Relaxed structures: PdCd

In PdCd, every Pd atom was replaced by Cu or Pt. Each began in the structure of PdCd, and the atoms and the lattice relaxed within its symmetry.

PdCd (P4/mmm), relaxed in LDA (GPAW):
{"group": "P4/mmm", "cell": {"a": 2.961, "c": 3.624}, "sites": [["Cd", "1a", 0, 0, 0], ["Pd", "1d", 0.5, 0.5, 0.5]]}

CuCd (P4/mmm), unstable to distortion according to a learned potential, relaxed in r2SCAN (VASP):
{"group": "P4/mmm", "cell": {"a": 3.106, "c": 3.276}, "sites": [["Cd", "1a", 0, 0, 0], ["Cu", "1d", 0.5, 0.5, 0.5]]}

CuCd (P4/mmm), unstable to distortion according to a learned potential, relaxed in LDA (GPAW):
{"group": "P4/mmm", "cell": {"a": 3.028, "c": 3.202}, "sites": [["Cd", "1a", 0, 0, 0], ["Cu", "1d", 0.5, 0.5, 0.5]]}

PtCd (P4/mmm), relaxed in r2SCAN (VASP) (doubtful):
{"group": "P4/mmm", "cell": {"a": 2.979, "c": 3.863}, "sites": [["Cd", "1a", 0, 0, 0], ["Pt", "1d", 0.5, 0.5, 0.5]]}

PtCd (P4/mmm), relaxed in PBEsol (VASP):
{"group": "P4/mmm", "cell": {"a": 2.948, "c": 3.849}, "sites": [["Cd", "1a", 0, 0, 0], ["Pt", "1d", 0.5, 0.5, 0.5]]}

PtCd (P4/mmm), relaxed in LDA (GPAW):
{"group": "P4/mmm", "cell": {"a": 2.918, "c": 3.782}, "sites": [["Cd", "1a", 0, 0, 0], ["Pt", "1d", 0.5, 0.5, 0.5]]}

CuCd (P4/mmm), held on the lattice of PdCd, relaxed in r2SCAN (VASP):
{"group": "P4/mmm", "cell": {"a": 3.039, "c": 3.694}, "sites": [["Cd", "1a", 0, 0, 0], ["Cu", "1d", 0.5, 0.5, 0.5]]}

CuCd (P4/mmm), held on the lattice of PdCd, relaxed in PBEsol (VASP):
{"group": "P4/mmm", "cell": {"a": 3.002, "c": 3.68}, "sites": [["Cd", "1a", 0, 0, 0], ["Cu", "1d", 0.5, 0.5, 0.5]]}

CuCd (P4/mmm), held on the lattice of PdCd, relaxed in LDA (GPAW):
{"group": "P4/mmm", "cell": {"a": 2.961, "c": 3.623}, "sites": [["Cd", "1a", 0, 0, 0], ["Cu", "1d", 0.5, 0.5, 0.5]]}
